MoPtCu (P-6m2)

MoPtCu was modelled from NbPtCu (P-6m2) by replacing Nb by Mo.

Our DFT code relaxed the cell in r2SCAN, with our DFT code's soft PAW datasets, plane waves to 500 eV, Gaussian smearing of 0.1 eV. A copy was also relaxed with the hybrid HSE06 (our DFT code).

Computing times, on virtual CPUs of a shared Intel Xeon server
Method | k-points | One run
r2SCAN (our DFT code) | 9×9×13 | 33 s on 1 CPU
SCAN+rVV10 (VASP) | 9×9×13 | not given
r2SCAN+SOC (our DFT code) | 9×9×13 | 53 s on 1 CPU
HSE06 (our DFT code) | 7×7×11 | 46 s on 2 CPUs
One run is the wall time to compute the 3-atom cell from scratch, at fixed geometry with those k-points, plus any analysis of its bands, orbitals and charges, which differs between methods.

The plasma energy is the unscreened one, from the bands' slopes on the Fermi surface, which was sampled on a fine grid of its own, and not on the k-mesh. It is not the plasmon's energy, which is shifted by transitions between bands. Among metals that have been measured, Drude fits to optical data mostly come within 10% of such values for simple and noble metals. They are up to about 40% lower for transition metals and their compounds, and lower still for strongly correlated ones. The mean over directions is a root mean square, and can be far from the value in any one direction: here the values in the basal plane and along c differ by a factor of up to 1.9. Spin-orbit coupling can matter with Pt: in tests on metals with 5d elements, it lowered the plasma energy by 5% typically and 17% at most. The product ρλ of resistivity and mean free path follows from the Fermi surface alone, which was sampled on a fine grid of its own, and not on the k-mesh. It assumes one mean free path λ for all electrons, and gives neither ρ nor λ by itself. The smaller it is, the less resistivity a thin film's or wire's surfaces add. As a guide to real films it is rough: among metals that have been measured, fits to resistivity against thickness match it for some, and are larger for most, at times tenfold. The mean over directions is a harmonic one, and can be far from the value in any one direction: here the values in the basal plane and along c differ by a factor of up to 2.1. Spin-orbit coupling can matter with Pt: in tests on W and Pt, it raised ρλ by 10 to 25%. HSE06 tends to make a metal's bands too wide and its moments too large, so a GGA is often nearer to measurement.

data_MoPtCu
_symmetry_space_group_name_H-M 'P-6m2'
_symmetry_Int_Tables_number 187
_cell_length_a 4.294
_cell_length_b 4.294
_cell_length_c 2.642
_cell_angle_alpha 90
_cell_angle_beta 90
_cell_angle_gamma 120
loop_
_atom_site_label
_atom_site_fract_x
_atom_site_fract_y
_atom_site_fract_z
Cu1 0.6667 0.3333 0.5
Mo1 0 0 0
Pt1 0.3333 0.6667 0.5

Formation energy (eV/atom): r2SCAN gives −0.127, HSE06 gives −0.075
Volume per atom (Å³): r2SCAN gives 14.06, HSE06 gives 13.98
Drude plasma energy (mean over directions), in eV: r2SCAN gives 5.01
Resistivity times mean free path, ρλ (mean over directions), in 10⁻¹⁶ Ω m²: r2SCAN gives 12.5

It has no band gap in r2SCAN, and the states at the Fermi level are mainly Mo d and Pt d. It has none in HSE06 either.

At 0 K, PBEsol in our DFT code finds an imaginary vibration in a supercell of 288 atoms, which may only come from too few k-points, though PBEsol in the program GPAW finds no imaginary vibration at the zone centre.